Relaxed structures: Nb3VRu4

One point defect at a time was put into Nb3VRu4: V vacancy; Nb vacancy (12-fold site); Nb vacancy (14-fold site). The perfect cell has 32 atoms. Its lattice was held, and the atoms relaxed.

Nb3VRu4 (P4/mmm), relaxed in r2SCAN:
{"group": "P4/mmm", "cell": {"a": 2.994, "c": 13.573}, "sites": [["Nb", "1a", 0, 0, 0], ["Nb", "2g", 0, 0, 0.2562], ["Ru", "2h", 0.5, 0.5, 0.1188], ["Ru", "2h", 0.5, 0.5, 0.3944], ["V", "1b", 0, 0, 0.5]]}

Nb3VRu4 (P4/mmm), relaxed in PBEsol:
{"group": "P4/mmm", "cell": {"a": 2.974, "c": 13.488}, "sites": [["Nb", "1a", 0, 0, 0], ["Nb", "2g", 0, 0, 0.2566], ["Ru", "2h", 0.5, 0.5, 0.1211], ["Ru", "2h", 0.5, 0.5, 0.3939], ["V", "1b", 0, 0, 0.5]]}

Nb3VRu4 (P4/mmm), relaxed in r2SCAN+rVV10:
{"group": "P4/mmm", "cell": {"a": 2.988, "c": 13.526}, "sites": [["Nb", "1a", 0, 0, 0], ["Nb", "2g", 0, 0, 0.2562], ["Ru", "2h", 0.5, 0.5, 0.1193], ["Ru", "2h", 0.5, 0.5, 0.3942], ["V", "1b", 0, 0, 0.5]]}

A neutral V vacancy in Nb3VRu4 (P4/mmm), 32-atom cell, relaxed in r2SCAN:
{"group": "I4/mmm", "cell": {"a": 5.989, "c": 27.146}, "sites": [["Nb", "4d", 0, 0.5, 0.25], ["Nb", "4e", 0, 0, 0.1189], ["Nb", "4e", 0, 0, 0.2499], ["Nb", "4e", 0, 0, 0.3847], ["Nb", "8g", 0, 0.5, 0.1195], ["Ru", "16m", 0.2473, 0.2473, 0.0536], ["Ru", "16m", 0.2498, 0.2498, 0.3214], ["V", "2b", 0, 0, 0.5], ["V", "4c", 0, 0.5, 0]]}

A neutral V vacancy in Nb3VRu4 (P4/mmm), 32-atom cell, relaxed in PBEsol:
{"group": "I4/mmm", "cell": {"a": 5.949, "c": 26.976}, "sites": [["Nb", "4d", 0, 0.5, 0.25], ["Nb", "4e", 0, 0, 0.1198], ["Nb", "4e", 0, 0, 0.2496], ["Nb", "4e", 0, 0, 0.3848], ["Nb", "8g", 0, 0.5, 0.1193], ["Ru", "16m", 0.2457, 0.2457, 0.0532], ["Ru", "16m", 0.2494, 0.2494, 0.3193], ["V", "2b", 0, 0, 0.5], ["V", "4c", 0, 0.5, 0]]}

A neutral V vacancy in Nb3VRu4 (P4/mmm), 32-atom cell, relaxed in r2SCAN+rVV10:
{"group": "I4/mmm", "cell": {"a": 5.976, "c": 27.052}, "sites": [["Nb", "4d", 0, 0.5, 0.25], ["Nb", "4e", 0, 0, 0.119], ["Nb", "4e", 0, 0, 0.2499], ["Nb", "4e", 0, 0, 0.3846], ["Nb", "8g", 0, 0.5, 0.1195], ["Ru", "16m", 0.247, 0.247, 0.0535], ["Ru", "16m", 0.2498, 0.2498, 0.3209], ["V", "2b", 0, 0, 0.5], ["V", "4c", 0, 0.5, 0]]}

A neutral Nb vacancy (12-fold site) in Nb3VRu4 (P4/mmm), 32-atom cell, relaxed in r2SCAN:
{"group": "I4/mmm", "cell": {"a": 5.989, "c": 27.146}, "sites": [["Nb", "2b", 0, 0, 0.5], ["Nb", "4c", 0, 0.5, 0], ["Nb", "4e", 0, 0, 0.1266], ["Nb", "4e", 0, 0, 0.3776], ["Nb", "8g", 0, 0.5, 0.1258], ["Ru", "16m", 0.2467, 0.2467, 0.0596], ["Ru", "16m", 0.2493, 0.2493, 0.1963], ["V", "4d", 0, 0.5, 0.25], ["V", "4e", 0, 0, 0.2508]]}

A neutral Nb vacancy (12-fold site) in Nb3VRu4 (P4/mmm), 32-atom cell, relaxed in PBEsol:
{"group": "I4/mmm", "cell": {"a": 5.949, "c": 26.976}, "sites": [["Nb", "2b", 0, 0, 0.5], ["Nb", "4c", 0, 0.5, 0], ["Nb", "4e", 0, 0, 0.1269], ["Nb", "4e", 0, 0, 0.3776], ["Nb", "8g", 0, 0.5, 0.1258], ["Ru", "16m", 0.2457, 0.2457, 0.0596], ["Ru", "16m", 0.2493, 0.2493, 0.196], ["V", "4d", 0, 0.5, 0.25], ["V", "4e", 0, 0, 0.2509]]}

A neutral Nb vacancy (12-fold site) in Nb3VRu4 (P4/mmm), 32-atom cell, relaxed in r2SCAN+rVV10:
{"group": "I4/mmm", "cell": {"a": 5.976, "c": 27.052}, "sites": [["Nb", "2b", 0, 0, 0.5], ["Nb", "4c", 0, 0.5, 0], ["Nb", "4e", 0, 0, 0.1266], ["Nb", "4e", 0, 0, 0.3775], ["Nb", "8g", 0, 0.5, 0.1258], ["Ru", "16m", 0.2463, 0.2463, 0.0595], ["Ru", "16m", 0.2493, 0.2493, 0.1962], ["V", "4d", 0, 0.5, 0.25], ["V", "4e", 0, 0, 0.2508]]}

A neutral Nb vacancy (14-fold site) in Nb3VRu4 (P4/mmm), 32-atom cell, relaxed in r2SCAN:
{"group": "I4mm", "cell": {"a": 5.989, "c": 27.146}, "sites": [["Nb", "2a", 0, 0, 0.0018], ["Nb", "2a", 0, 0, 0.3715], ["Nb", "2a", 0, 0, 0.5074], ["Nb", "2a", 0, 0, 0.6276], ["Nb", "2a", 0, 0, 0.8716], ["Nb", "4b", 0, 0.5, 0.003], ["Nb", "4b", 0, 0.5, 0.1282], ["Nb", "4b", 0, 0.5, 0.372], ["Ru", "8c", 0.2444, 0.2444, 0.0683], ["Ru", "8c", 0.2469, 0.2469, 0.1897], ["Ru", "8c", 0.2491, 0.2491, 0.4438], ["Ru", "8c", 0.2499, 0.2499, 0.2979], ["V", "2a", 0, 0, 0.2465], ["V", "2a", 0, 0, 0.7443], ["V", "4b", 0, 0.5, 0.2477]]}

A neutral Nb vacancy (14-fold site) in Nb3VRu4 (P4/mmm), 32-atom cell, relaxed in PBEsol:
{"group": "I4mm", "cell": {"a": 5.949, "c": 26.976}, "sites": [["Nb", "2a", 0, 0, 0.0007], ["Nb", "2a", 0, 0, 0.3709], ["Nb", "2a", 0, 0, 0.5078], ["Nb", "2a", 0, 0, 0.6273], ["Nb", "2a", 0, 0, 0.8712], ["Nb", "4b", 0, 0.5, 0.0029], ["Nb", "4b", 0, 0.5, 0.1285], ["Nb", "4b", 0, 0.5, 0.3717], ["Ru", "8c", 0.2424, 0.2424, 0.069], ["Ru", "8c", 0.2462, 0.2462, 0.1903], ["Ru", "8c", 0.2485, 0.2485, 0.4418], ["Ru", "8c", 0.25, 0.25, 0.2992], ["V", "2a", 0, 0, 0.2469], ["V", "2a", 0, 0, 0.7441], ["V", "4b", 0, 0.5, 0.2478]]}

A neutral Nb vacancy (14-fold site) in Nb3VRu4 (P4/mmm), 32-atom cell, relaxed in r2SCAN+rVV10:
{"group": "I4mm", "cell": {"a": 5.976, "c": 27.052}, "sites": [["Nb", "2a", 0, 0, 0.0018], ["Nb", "2a", 0, 0, 0.3714], ["Nb", "2a", 0, 0, 0.5073], ["Nb", "2a", 0, 0, 0.6276], ["Nb", "2a", 0, 0, 0.8716], ["Nb", "4b", 0, 0.5, 0.003], ["Nb", "4b", 0, 0.5, 0.1283], ["Nb", "4b", 0, 0.5, 0.372], ["Ru", "8c", 0.2441, 0.2441, 0.0684], ["Ru", "8c", 0.2467, 0.2467, 0.1898], ["Ru", "8c", 0.2491, 0.2491, 0.4435], ["Ru", "8c", 0.25, 0.25, 0.2981], ["V", "2a", 0, 0, 0.2465], ["V", "2a", 0, 0, 0.7443], ["V", "4b", 0, 0.5, 0.2477]]}
